Relaxed structures: MnFe5Ni

In MnFe5Ni, a fraction x of the Ni atoms was replaced by Co. Every composition used one cell of 14 atoms with 2 of these sites, and the atoms and the lattice relaxed.

MnFe5Ni (I4mm), spin-polarized, relaxed in PBEsol (VASP) (doubtful):
{"group": "I4mm", "cell": {"a": 2.426, "c": 25.47}, "sites": [["Fe", "2a", 0, 0, 0.0028], ["Fe", "2a", 0, 0, 0.1385], ["Fe", "2a", 0, 0, 0.2879], ["Fe", "2a", 0, 0, 0.4285], ["Fe", "2a", 0, 0, 0.7127], ["Mn", "2a", 0, 0, 0.5713], ["Ni", "2a", 0, 0, 0.8584]]}
